Relaxed structures: SmCd2

The outermost plane of Cd on both faces of a (10-10) film of SmCd2 was replaced by Li, Ag or In. The film has 6 atoms in its cell. They relaxed, at the in-plane lattice that an earlier step gave it.

A (10-10) film of SmCd2, about 9 Å thick, spin-polarized, relaxed in PBEsol (VASP):
6
Lattice="5.054 0 0 0 3.2685 0 0 0 20.3101" pbc="T T F"
Cd 0 1.634 6.467
Sm 2.527 0 7.968
Cd 0 1.634 9.444
Cd 2.527 1.634 10.867
Sm 0 0 12.342
Cd 2.527 1.634 13.843

A (10-10) film of SmCd2, about 9 Å thick, spin-polarized, relaxed in r2SCAN (VASP):
6
Lattice="5.054 0 0 0 3.2685 0 0 0 20.3101" pbc="T T F"
Cd 0 1.634 6.348
Sm 2.527 0 7.875
Cd 0 1.634 9.429
Cd 2.527 1.634 10.881
Sm 0 0 12.435
Cd 2.527 1.634 13.962

A (10-10) film of SmCd2, about 9 Å thick, with Li for the outermost Cd, spin-polarized, relaxed in PBEsol (VASP):
6
Lattice="5.054 0 0 0 3.2685 0 0 0 20.3753" pbc="T T F"
Li 0 1.634 6.399
Sm 2.527 0 8.186
Cd 0 1.634 9.341
Cd 2.527 1.634 11.034
Sm 0 0 12.189
Li 2.527 1.634 13.977

A (10-10) film of SmCd2, about 9 Å thick, with Li for the outermost Cd, spin-polarized, relaxed in r2SCAN (VASP):
6
Lattice="5.054 0 0 0 3.2685 0 0 0 20.3753" pbc="T T F"
Li 0 1.634 6.33
Sm 2.527 0 8.13
Cd 0 1.634 9.341
Cd 2.527 1.634 11.035
Sm 0 0 12.245
Li 2.527 1.634 14.045

A (10-10) film of SmCd2, about 9 Å thick, with Ag for the outermost Cd, spin-polarized, relaxed in PBEsol (VASP):
6
Lattice="5.054 0 0 0 3.2685 0 0 0 20.3753" pbc="T T F"
Ag 0 1.634 6.754
Sm 2.527 0 7.96
Cd 0 1.634 9.525
Cd 2.527 1.634 10.851
Sm 0 0 12.415
Ag 2.527 1.634 13.621

A (10-10) film of SmCd2, about 9 Å thick, with In for the outermost Cd, spin-polarized, relaxed in PBEsol (VASP):
6
Lattice="5.054 0 0 0 3.2685 0 0 0 20.3753" pbc="T T F"
In 0 1.634 6.471
Sm 2.527 0 7.911
Cd 0 1.634 9.495
Cd 2.527 1.634 10.88
Sm 0 0 12.464
In 2.527 1.634 13.904

A (10-10) film of SmCd2, about 9 Å thick, with In for the outermost Cd, spin-polarized, relaxed in r2SCAN (VASP):
6
Lattice="5.054 0 0 0 3.2685 0 0 0 20.3753" pbc="T T F"
In 0 1.634 6.383
Sm 2.527 0 7.822
Cd 0 1.634 9.48
Cd 2.527 1.634 10.895
Sm 0 0 12.553
In 2.527 1.634 13.992
